Crystal record: VMnCd (I4mm)

VMnCd was modelled from CrMnAl (I4mm) by replacing Cr by V, then replacing Al by Cd.

r2SCAN: meta-GGA DFT (our DFT code), gave the structure
HSE06: hybrid DFT (our DFT code), relaxed for itself
PBEsol: plane-wave DFT (our DFT code), relaxed for itself

Computing times, on virtual CPUs of a shared AMD EPYC server
Method | k-points | One run
r2SCAN (our DFT code) | 12×12×12 | 57 s on 1 CPU
PBEsol (our DFT code) | 12×12×12 | 31 s on 1 CPU
LAK (VASP) | 12×12×12 | not given
SCAN+rVV10 (VASP) | 12×12×12 | not given
HSE06 (our DFT code) | 10×10×10 | 76 s on 4 CPUs
RPA@r2SCAN (VASP) | n/a | not given
One run is the wall time to compute the 3-atom cell from scratch, at fixed geometry with those k-points, plus any analysis of its bands, orbitals and charges, which differs between methods. The RPA's time for a cell covers about twenty starts of its program, on the primitive cell and several k-meshes, which count as one run.

The properties listed below are for a state with no moment on Mn. The formation energy's elemental references include antiferromagnetic fcc Mn. HSE06 tends to make a metal's bands too wide and its moments too large, so a GGA is often nearer to measurement. The density of states is a broadened average over interpolated bands, and can be 20% or more from the value at the Fermi level itself.

The crystal is tetragonal (I4mm). Its primitive cell in extended XYZ format, in Å:
3
Lattice="0 -3.0025 0 -3.0025 0 0 1.5013 -1.5013 -4.8403" pbc="T T T"
Cd 0 -3.003 -3.054
V 0 -3.003 -0.182
Mn -1.501 -1.501 -1.173

Property | r2SCAN | HSE06 | PBEsol
Formation energy (eV/atom) | 0.264 | 0.695 | 0.119
Volume per atom (Å³) | 14.55 | 14.50 | 14.25
Bulk modulus (GPa) | n/a | 153 | 156
Density of states at E_F (states/eV per atom) | 0.43 | 0.32 | 0.41
Shear modulus (GPa) | n/a | 91 | 75
Debye temperature from elasticity (K) | n/a | 447 | 408

It has no band gap in r2SCAN, and the states at the Fermi level are mainly V d and Mn d. It has none in HSE06 either. The machine-learned potential MACE-MPA-0 disagrees on the bulk modulus, giving 95 GPa.

At 0 K, r2SCAN finds no imaginary vibration at the zone centre. In r2SCAN it is unstable against its elements. The RPA's numerical error is about 5 meV per atom in a crystal with a clear gap and 15 in one without, or at times three times that, so it doesn't resolve smaller differences. Its formation energies count from magnetic elements whose own energies can be 0.1 to 0.2 eV per atom off. In RPA@r2SCAN (VASP), at the r2SCAN geometry, this crystal's formation energy from the elements is 0.111 eV/atom.